Relaxed structures: InGaS2

In InGaS2, every S atom was replaced by Se or Te. Each began in the structure of InGaS2, and the atoms and the lattice relaxed within its symmetry.

InGaSe2 (P-6m2), relaxed in PBE+D3(BJ) (VASP):
{"group": "P-6m2", "cell": {"a": 3.899, "c": 16.238}, "sites": [["Ga", "2g", 0, 0, 0.0755], ["In", "2i", "2/3", "1/3", 0.4143], ["Se", "2h", "1/3", "2/3", 0.3303], ["Se", "2i", "2/3", "1/3", 0.1443]]}

InGaTe2 (P-6m2), relaxed in PBE+D3(BJ) (VASP):
{"group": "P-6m2", "cell": {"a": 4.199, "c": 16.922}, "sites": [["Ga", "2g", 0, 0, 0.0723], ["In", "2i", "2/3", "1/3", 0.4178], ["Te", "2h", "1/3", "2/3", 0.331], ["Te", "2i", "2/3", "1/3", 0.1444]]}

InGaSe2 (P-6m2), held on the lattice of InGaS2, relaxed in PBE+D3(BJ) (VASP):
{"group": "P-6m2", "cell": {"a": 3.729, "c": 15.708}, "sites": [["Ga", "2g", 0, 0, 0.0765], ["In", "2i", "2/3", "1/3", 0.4132], ["Se", "2h", "1/3", "2/3", 0.3219], ["Se", "2i", "2/3", "1/3", 0.151]]}
